Crystal record: V6Ag3O13 (C2/m)

The starting structure is that of Na3Ti6O13 (C2/m), with Ti replaced by V, and Na replaced by Ag.

VASP relaxed the atoms and the lattice in PBE+U, with PBE PAW potentials (O, V_pv, Ag), a 520 eV cutoff, Gaussian smearing of 0.05 eV, U = 3.25 eV on V d and 6×6×3 k-points along the computed cell's own vectors. r2SCAN was run once at that geometry, with no U, from the same starting spins. The spins are collinear and spin–orbit coupling is left out, so no moment has an orbital part. An atom's moment is the part within a sphere round it, so the atoms' moments needn't add up to the cell's. In a test, such moments on V to Ni lay typically 0.2 to 0.4 μB from measured ordered moments. In a test, a search of spin orders like the one below ended with antiparallel spins for three in four known antiferromagnets, and with parallel ones for seven in eight ferromagnets.

Computing times, on virtual CPUs of a shared Intel Xeon server
Method | k-points | Work | Runs | Total CPU time
PBE+U (VASP) | 6×6×3 | 1 cell of 22 atoms, relaxed | 12 | 17 h
r2SCAN (VASP) | 6×6×3 | 1 cell of 22 atoms, fixed geometry | 1 | 2.3 h
A total includes any relaxation, mostly from another method's geometry, and further runs for band edges, spin states, other properties or references, whose cells and meshes can differ.

A machine-learned potential finds that the relaxed structure, once disturbed, distorts and gains about 11 meV per atom or more. The PBE+U formation energy is against the pure elements, each relaxed by the same method but with no U on V. It includes the fitted corrections of Wang et al. (2021) that the Materials Project uses: −0.687 eV for each O and −1.700 eV for each V. In a test on known compounds, such values lay typically 0.05 eV per atom from measured enthalpies, and over 0.18 in one case of ten. It doesn't show whether the crystal is stable against other compounds.

Property | Method and value
Net spin moment of the 22-atom cell | PBE+U gives 7.00 μB, r2SCAN gives 7.00 μB
Formation energy | PBE+U gives −1.980 eV/atom
Volume | PBE+U gives 12.05 Å³ per atom

In PBE+U the state given has parallel spins, and a gap at the computed k-points. Its spins started with sizes of 3 μB on V. The crystal was first relaxed from a start with parallel spins, and two other patterns of signs were then tried at that geometry. The first state is the one given. The nearest other had antiparallel spins that cancel, and lay 54 meV per atom of V above it. An order that wasn't tried may lie lower. The relaxation kept the symmetry of the atoms and their starting spins. Any distortions of under 0.02 Å were then averaged out.

The crystal is monoclinic, C2/m (No. 12), with a = 14.963 Å, b = 3.797 Å, c = 9.570 Å, β = 102.9°. These and the sites are of the conventional cell, and the computed one has 22 atoms.

Element | Site | Position | Spin moment in PBE+U (μB) | Spin moment in r2SCAN (μB)
O | 4i | 0.2458, 0, 0.2560 | −0.02 | −0.01
O | 4i | 0.0695, 0, 0.2704 | 0.00 | −0.03
O | 4i | 0.2946, 0, 0.5808 | −0.02 | −0.01
O | 4i | 0.1161, 0, 0.5752 | −0.07 | −0.08
O | 4i | 0.6599, 0, 0.1045 | −0.04 | −0.06
O | 4i | 0.8518, 0, 0.1190 | −0.09 | −0.10
O | 2a | 0, 0, 0 | −0.18 | −0.17
V | 4i | 0.1212, 0, 0.0935 | 1.53 | 1.52
V | 4i | 0.1713, 0, 0.4285 | 1.05 | 1.04
V | 4i | 0.2208, 0, 0.7636 | 1.10 | 1.12
Ag | 4i | 0.4718, 0, 0.2007 | 0.00 | 0.00
Ag | 2d | 0, 1/2, 1/2 | 0.00 | 0.00